Cubic FeGe2TaO6 from first principles

FeGe2TaO6 was derived from ScPb2TaO6 (Fm-3m) by replacing Sc by Fe, then replacing Pb by Ge.

How was it computed?
The geometry is from PBE (VASP, 520 eV cutoff) under symmetry constraints. Single-point runs followed with r2SCAN (VASP). Values from the machine-learned potential SevenNet-l3i5 follow a separate relaxation.

Computing times, on virtual CPUs of a shared server
Method | k-points | One run
PBE (VASP) | 7×7×7 | 2.5 min on 2 CPUs
r2SCAN (VASP) | 7×7×7 | 5.1 min on 2 CPUs
SevenNet-l3i5 | n/a | 1.1 s on 1 CPU
One run is the wall time to compute the 10-atom cell from scratch, at fixed geometry with those k-points, plus any analysis of its bands, orbitals and charges, which differs between methods.

A machine-learned potential finds that this structure, once disturbed, distorts and gains at least 240 meV per atom. The density of states is a broadened average over interpolated bands, and can be 20% or more from the value at the Fermi level itself. The orbitals' densities at the program's own Fermi level add up to more than the PBE density of states. Two such values in three are over 10% too low, and some by half. PBE often misses the gap of magnetic compounds like this one. The spins were started parallel, and another order may lie lower.

Where are the atoms?
data_FeGe2TaO6
_symmetry_space_group_name_H-M 'Fm-3m'
_symmetry_Int_Tables_number 225
_cell_length_a 7.723
_cell_length_b 7.723
_cell_length_c 7.723
_cell_angle_alpha 90
_cell_angle_beta 90
_cell_angle_gamma 90
loop_
_atom_site_label
_atom_site_fract_x
_atom_site_fract_y
_atom_site_fract_z
O1 0 0 0.2438
Fe1 0 0 0
Ta1 0 0 0.5
Ge1 0.25 0.25 0.25

What is known of its stability?
At 0 K, SevenNet-l3i5 finds it unstable, with imaginary vibration at the zone centre (down to 284i cm⁻¹).

What does the calculation predict?
Property | PBE | SevenNet-l3i5 | r2SCAN
Formation energy (eV/atom) | −1.432 | n/a | n/a
Spin moment per atom (μB) | 0.10 | n/a | 0.25
Volume per atom (Å³) | 11.52 | 12.20 | n/a
Density of states within 0.4 eV of E_F (states/eV per atom) | 0.30 | n/a | 0.45

It has no band gap in PBE, and the states at the Fermi level are mainly Fe d.